Trigonal Co2AgSb4 from first principles

This crystal was built from Co2AgSn4 (R-3m) by replacing Sn by Sb.

How was it computed?
Our DFT code relaxed the cell in r2SCAN, with our DFT code's soft PAW datasets, plane waves to 500 eV, Gaussian smearing of 0.1 eV. A copy was also relaxed with the hybrid HSE06 (our DFT code) and PBEsol (our DFT code).

Computing times, on virtual CPUs of a shared AMD EPYC server
Method | k-points | One run
r2SCAN (our DFT code) | 11×11×11 | 2.2 min on 1 CPU
PBEsol (our DFT code) | 11×11×11 | 69 s on 1 CPU
OFR2 (VASP) | 11×11×11 | not given
LAK (VASP) | 11×11×11 | not given
HSE06 (our DFT code) | 9×9×9 | 44 s on 16 CPUs
PBEsol+DMFT (w2dynamics) | 10×10×10 | not given
One run is the wall time to compute the 7-atom cell from scratch, at fixed geometry with those k-points, plus any analysis of its bands, orbitals and charges, which differs between methods. DMFT's k-points and times are for primitive cells, which can have fewer atoms, and one run covers its bands and all the iterations of its loop.

The properties listed below are for a state with no moment on Co. HSE06 tends to make a metal's bands too wide and its moments too large, so a GGA is often nearer to measurement. The density of states is a broadened average over interpolated bands, and can be 20% or more from the value at the Fermi level itself.

Where are the atoms?
{"space_group": "R-3m (No. 166, hexagonal axes)", "abc_angstrom": [4.231, 4.231, 27.253], "angles": [90, 90, 120], "sites": [["Co", "6c", 0, 0, 0.1037], ["Ag", "3a", 0, 0, 0], ["Sb", "6c", 0, 0, 0.2012], ["Sb", "6c", 0, 0, 0.392]]}

What does the calculation predict?
Property | Method and value
Formation energy (eV/atom) | r2SCAN gives 0.074, HSE06 gives 0.108, PBEsol gives −0.045
Volume per atom (Å³) | r2SCAN gives 20.12, HSE06 gives 19.85, PBEsol gives 19.61
Bulk modulus (GPa) | r2SCAN gives 96, HSE06 gives 96, PBEsol gives 105
Density of states at E_F (states/eV per atom) | r2SCAN gives 0.41, HSE06 gives 0.30, PBEsol gives 0.46
Shear modulus (GPa) | r2SCAN gives 32, HSE06 gives 29, PBEsol gives 34
Debye temperature from elasticity (K) | r2SCAN gives 240, HSE06 gives 228, PBEsol gives 246

It has no band gap in r2SCAN. It has none in HSE06 either. Dynamical mean-field theory (PBEsol+DMFT in w2dynamics; U = 7.3 eV and J = 0.88 eV on Co d; a static U of 2 eV on Sb p) describes the paramagnet at 600 K. Such results depend on U and J, and some true Mott insulators stay metals. The paramagnet is a Fermi liquid. It has a mass enhancement of 1.2 and no large unscreened d moment.

What is known of its stability?
At 0 K, PBEsol finds no imaginary vibration at the zone centre. In r2SCAN it is unstable against its elements.